Crystal record: BaMnSb2O8 (C2/m)

This crystal was derived from BaMnAs2O8 (C2/m) by replacing As by Sb.

Method
The geometry is from HSE06 (VASP, 520 eV cutoff) under symmetry constraints. Values from r2SCAN (VASP), the machine-learned potential MACE-MPA-0 and PBEsol (VASP) follow a separate relaxation.

Computing times, on virtual CPUs of a shared Intel Xeon server
Method | k-points | One run
HSE06 (VASP) | 3×3×2 | not given
PBEsol (VASP) | 6×6×4 | not given
r2SCAN (VASP) | 6×6×4 | not given
MACE-MPA-0 | n/a | under 1 s on 1 CPU
PBEsol+DMFT (w2dynamics) | 8×8×4 | 14 min on 8 CPUs
One run is the wall time to compute the 12-atom cell from scratch, at fixed geometry with those k-points, plus any analysis of its bands, orbitals and charges, which differs between methods. Semilocal runs correct the energies, forces and stresses of HSE06 (VASP) for a coarse k-mesh, and a single run's time leaves them out. DMFT's k-points and times are for primitive cells, which can have fewer atoms, and one run covers its bands and all the iterations of its loop.

Spin-orbit coupling is left out of the properties listed below, though the crystal holds Sb. The formation energy's elemental references include antiferromagnetic fcc Mn. The HSE06 k-mesh is coarse, which can put its gap about 0.05 eV off. The spins were started parallel, and another order may lie lower.

Structure
The crystal is monoclinic, C2/m (No. 12), with a = 8.454 Å, b = 5.579 Å, c = 7.850 Å, β = 93.1°. Its sites are O 4i (0.220, 0, 0.497), 4i (0.694, 0, 0.090), 8j (0.005, 0.233, 0.675); Mn 2c (0, 0, 1/2); Sb 4i (0.635, 0, 0.313); Ba 2a (0, 0, 0). Mn has 6 O at 1.86 to 1.89 Å; Sb has 4 O at 1.85 to 1.91 Å.

Properties
Property | HSE06 | r2SCAN | MACE-MPA-0 | PBEsol
Band gap (eV) | 3.30 | 1.71 | n/a | 0.56
Formation energy (eV/atom) | −1.621 | −1.840 | n/a | −1.674
Spin moment per atom (μB) | 0.25 | 0.25 | n/a | 0.25
Volume per atom (Å³) | 15.40 | 15.13 | 16.33 | 14.90
Bulk modulus (GPa) | n/a | n/a | 43 | n/a

Dynamical mean-field theory (PBEsol+DMFT in w2dynamics; U = 6.8 eV and J = 0.76 eV on Mn d; a static U of 8 eV on O p and 2 eV on Sb p) describes the paramagnet at 600 K. Such results depend on U and J, and a gap is typically 0.6 eV off. The paramagnet is an insulator, whose states are 66% Mn d just below the gap and 53% just above. It has a gap of about 1.7 eV and unscreened d moments of up to 2.9 μB.

Stability
At 0 K, MACE-MPA-0 finds it unstable, with imaginary vibration in a supercell of 48 atoms (down to 43i cm⁻¹).